Crystal record: Ta2WTiO8 (Pm)

This crystal was modelled from Nb2WTiO8 (Pm; itself made from NbO2 by substitution) by replacing Nb by Ta.

Method
The geometry is from PBE (VASP, 520 eV cutoff) under symmetry constraints. Values from the machine-learned potential MACE-MPA-0 follow a separate relaxation.

Computing times, on virtual CPUs of a shared server
Method | k-points | One run
PBE (VASP) | 6×11×3 | 3.5 min on 2 CPUs
TPSS (VASP) | 6×11×3 | 2.9 min on 4 CPUs
MACE-MPA-0 | n/a | under 1 s on 1 CPU
One run is the wall time to compute the 12-atom cell from scratch, at fixed geometry with those k-points, plus any analysis of its bands, orbitals and charges, which differs between methods.

The density of states is a broadened average over interpolated bands, and can be 20% or more from the value at the Fermi level itself.

Properties
Formation energy (eV/atom): PBE gives −2.512
Volume per atom (Å³): PBE gives 11.57, MACE-MPA-0 gives 12.05
Bulk modulus (GPa): MACE-MPA-0 gives 168
Density of states within 0.4 eV of E_F (states/eV per atom): PBE gives 0.48

It has no band gap in PBE, and the states at the Fermi level are mainly W d, Ti d and Ta d.

Stability
At 0 K, MACE-MPA-0 finds it unstable, with imaginary vibration in a supercell of 48 atoms (down to 28i cm⁻¹).

Structure
The crystal is monoclinic (Pm). Its primitive cell in extended XYZ format, in Å:
12
Lattice="0 4.8804 0.0011 2.9088 0 0 0 0.158 -9.7825" pbc="T T T"
O 0 3.547 -3.448
O 1.454 3.925 -0.974
O 0 1.438 -1.414
O 1.454 1.13 -3.86
O 0 3.569 -8.361
O 1.454 3.936 -5.916
O 0 1.519 -6.336
O 1.454 1.105 -8.805
Ti 0 0.007 -0.033
Ta 1.454 2.512 -7.421
Ta 0 4.952 -4.865
W 1.454 2.512 -2.364